Relaxed structures: TiVInC

Films of TiVInC were cut with (10-10) or (11-20) faces. Each has the bulk's composition, and bare surfaces. The in-plane lattice was held at the bulk's, and all atoms relaxed.

TiVInC (P63mc), relaxed in PBEsol:
{"group": "P6_3mc", "cell": {"a": 3.048, "c": 13.707}, "sites": [["C", "2a", 0, 0, 0.0814], ["In", "2b", "1/3", "2/3", 0.3236], ["Ti", "2b", "1/3", "2/3", 0.9994], ["V", "2b", "1/3", "2/3", 0.6556]]}

The (10-10) surface of TiVInC (P63mc), 13.2 Å film, spin-polarized, relaxed in PBEsol:
40
Lattice="3.0484 0 0 0 13.7068 0 0 0 25.3202" pbc="T T F"
In 0 3.749 5.688
Ti 0 6.572 6.692
V 0 11.471 6.812
C 1.524 12.596 7.282
C 1.524 5.505 7.48
In 0 9.092 8.051
Ti 0 13.664 8.224
V 0 4.673 8.507
In 1.524 2.373 8.896
V 1.524 11.479 9.097
Ti 1.524 6.817 9.238
C 0 12.534 9.962
C 0 5.733 10.167
Ti 1.524 13.689 10.808
In 1.524 9.225 10.863
V 1.524 4.7 11.021
In 0 2.395 11.688
V 0 11.53 11.708
Ti 0 6.855 11.89
C 1.524 12.571 12.563
C 1.524 5.717 12.758
Ti 0 0.001 13.431
V 0 4.677 13.612
In 0 9.249 13.633
V 1.524 11.554 14.299
In 1.524 2.371 14.458
Ti 1.524 6.836 14.512
C 0 12.587 15.153
C 0 5.68 15.358
Ti 1.524 13.671 16.083
V 1.524 4.626 16.223
In 1.524 9.226 16.424
V 0 11.526 16.813
Ti 0 6.811 17.096
In 0 2.238 17.269
C 1.524 12.358 17.84
C 1.524 5.743 18.038
V 0 4.618 18.509
Ti 0 13.425 18.629
In 0 10.603 19.632

The (11-20) surface of TiVInC (P63mc), 7.6 Å film, relaxed in PBEsol:
40
Lattice="13.7068 0 0 0 5.2799 0 0 0 19.0969" pbc="T T F"
In 9.318 0.738 6.415
In 2.464 4.542 6.415
Ti 13.603 0.963 6.536
Ti 6.749 4.317 6.536
C 5.702 2.596 6.612
C 12.555 2.684 6.612
V 4.706 0.995 6.775
V 11.559 4.285 6.775
In 2.366 1.879 7.897
In 9.219 3.401 7.897
Ti 6.925 1.696 8.004
Ti 0.071 3.584 8.004
C 12.625 0.05 8.051
V 11.572 1.786 8.052
V 4.718 3.493 8.052
C 5.772 5.23 8.051
In 9.298 0.81 9.548
Ti 0.044 0.922 9.548
V 4.757 0.872 9.548
C 5.786 2.601 9.548
C 12.64 2.679 9.548
Ti 6.897 4.358 9.548
V 11.611 4.408 9.548
In 2.444 4.47 9.548
C 12.625 0.05 11.045
V 11.572 1.786 11.045
V 4.718 3.493 11.045
C 5.772 5.23 11.045
Ti 6.925 1.696 11.093
Ti 0.071 3.584 11.093
In 2.366 1.879 11.2
In 9.219 3.401 11.2
V 4.706 0.995 12.322
V 11.559 4.285 12.322
C 5.702 2.596 12.485
C 12.555 2.684 12.485
Ti 13.603 0.963 12.561
Ti 6.749 4.317 12.561
In 9.318 0.738 12.682
In 2.464 4.542 12.682
